Relaxed structures: Mn2CoGe

A uniaxial stress strained Mn2CoGe along [001]. Positive strain is tensile. The atoms and the rest of the lattice relaxed, so that the only stress is the imposed one.

Mn2CoGe (F-43m), spin-polarized, relaxed in MS-PBEl (VASP):
{"group": "F-43m", "cell": {"a": 5.873}, "sites": [["Co", "4b", 0, 0, 0.5], ["Ge", "4c", 0.25, 0.25, 0.25], ["Mn", "4a", 0, 0, 0], ["Mn", "4d", 0.25, 0.25, 0.75]]}

Mn2CoGe (F-43m), spin-polarized, relaxed in HSE06 (our DFT code):
{"group": "F-43m", "cell": {"a": 5.987}, "sites": [["Co", "4b", 0, 0, 0.5], ["Ge", "4d", 0.25, 0.25, 0.75], ["Mn", "4a", 0, 0, 0], ["Mn", "4c", 0.25, 0.25, 0.25]]}

Mn2CoGe (F-43m), -1.5% uniaxial strain along [001], spin-polarized, relaxed in r2SCAN (our DFT code):
{"group": "I-4m2", "cell": {"a": 4.238, "c": 5.862}, "sites": [["Co", "2b", 0, 0, 0.5], ["Ge", "2d", 0, 0.5, 0.75], ["Mn", "2a", 0, 0, 0], ["Mn", "2c", 0, 0.5, 0.25]]}

Mn2CoGe (F-43m), -1.5% uniaxial strain along [001], spin-polarized, relaxed in PBEsol (our DFT code):
{"group": "I-4m2", "cell": {"a": 4.018, "c": 5.563}, "sites": [["Co", "2b", 0, 0, 0.5], ["Ge", "2d", 0, 0.5, 0.75], ["Mn", "2a", 0, 0, 0], ["Mn", "2c", 0, 0.5, 0.25]]}

Mn2CoGe (F-43m), -0.75% uniaxial strain along [001], spin-polarized, relaxed in r2SCAN (our DFT code):
{"group": "I-4m2", "cell": {"a": 4.223, "c": 5.906}, "sites": [["Co", "2b", 0, 0, 0.5], ["Ge", "2d", 0, 0.5, 0.75], ["Mn", "2a", 0, 0, 0], ["Mn", "2c", 0, 0.5, 0.25]]}

Mn2CoGe (F-43m), -0.75% uniaxial strain along [001], spin-polarized, relaxed in PBEsol (our DFT code) (doubtful):
{"group": "I-4m2", "cell": {"a": 4.006, "c": 5.605}, "sites": [["Co", "2b", 0, 0, 0.5], ["Ge", "2d", 0, 0.5, 0.75], ["Mn", "2a", 0, 0, 0], ["Mn", "2c", 0, 0.5, 0.25]]}

Mn2CoGe (F-43m), +0.75% uniaxial strain along [001], spin-polarized, relaxed in r2SCAN (our DFT code):
{"group": "I-4m2", "cell": {"a": 4.192, "c": 5.995}, "sites": [["Co", "2b", 0, 0, 0.5], ["Ge", "2d", 0, 0.5, 0.75], ["Mn", "2a", 0, 0, 0], ["Mn", "2c", 0, 0.5, 0.25]]}

Mn2CoGe (F-43m), +0.75% uniaxial strain along [001], spin-polarized, relaxed in PBEsol (our DFT code) (doubtful):
{"group": "I-4m2", "cell": {"a": 3.981, "c": 5.69}, "sites": [["Co", "2b", 0, 0, 0.5], ["Ge", "2d", 0, 0.5, 0.75], ["Mn", "2a", 0, 0, 0], ["Mn", "2c", 0, 0.5, 0.25]]}

Mn2CoGe (F-43m), +1.5% uniaxial strain along [001], spin-polarized, relaxed in r2SCAN (our DFT code):
{"group": "I-4m2", "cell": {"a": 4.176, "c": 6.04}, "sites": [["Co", "2b", 0, 0, 0.5], ["Ge", "2d", 0, 0.5, 0.75], ["Mn", "2a", 0, 0, 0], ["Mn", "2c", 0, 0.5, 0.25]]}

Mn2CoGe (F-43m), +1.5% uniaxial strain along [001], spin-polarized, relaxed in PBEsol (our DFT code) (doubtful):
{"group": "I-4m2", "cell": {"a": 3.969, "c": 5.732}, "sites": [["Co", "2b", 0, 0, 0.5], ["Ge", "2d", 0, 0.5, 0.75], ["Mn", "2a", 0, 0, 0], ["Mn", "2c", 0, 0.5, 0.25]]}

Mn2CoGe (F-43m), +1.5% uniaxial strain along [001], spin-polarized, relaxed in LDA (GPAW):
{"group": "I-4m2", "cell": {"a": 3.931, "c": 5.679}, "sites": [["Co", "2b", 0, 0, 0.5], ["Ge", "2d", 0, 0.5, 0.75], ["Mn", "2a", 0, 0, 0], ["Mn", "2c", 0, 0.5, 0.25]]}

Mn2CoGe (F-43m), +1.5% uniaxial strain along [001], spin-polarized, relaxed in MS-PBEl (VASP):
{"group": "I-4m2", "cell": {"a": 4.111, "c": 5.961}, "sites": [["Co", "2b", 0, 0, 0.5], ["Ge", "2d", 0, 0.5, 0.75], ["Mn", "2a", 0, 0, 0], ["Mn", "2c", 0, 0.5, 0.25]]}

Mn2CoGe (F-43m), +1.5% uniaxial strain along [001], spin-polarized, relaxed in HSE06 (our DFT code):
{"group": "I-4m2", "cell": {"a": 4.205, "c": 6.077}, "sites": [["Co", "2b", 0, 0, 0.5], ["Ge", "2d", 0, 0.5, 0.75], ["Mn", "2a", 0, 0, 0], ["Mn", "2c", 0, 0.5, 0.25]]}

Mn2CoGe (F-43m), +1.5% uniaxial strain along [001], other dimensions held, spin-polarized, relaxed in r2SCAN (our DFT code):
{"group": "I-4m2", "cell": {"a": 4.208, "c": 6.04}, "sites": [["Co", "2b", 0, 0, 0.5], ["Ge", "2d", 0, 0.5, 0.75], ["Mn", "2a", 0, 0, 0], ["Mn", "2c", 0, 0.5, 0.25]]}

Mn2CoGe (F-43m), +1.5% uniaxial strain along [001], other dimensions held, spin-polarized, relaxed in PBEsol (our DFT code) (doubtful):
{"group": "I-4m2", "cell": {"a": 3.993, "c": 5.732}, "sites": [["Co", "2b", 0, 0, 0.5], ["Ge", "2d", 0, 0.5, 0.75], ["Mn", "2a", 0, 0, 0], ["Mn", "2c", 0, 0.5, 0.25]]}
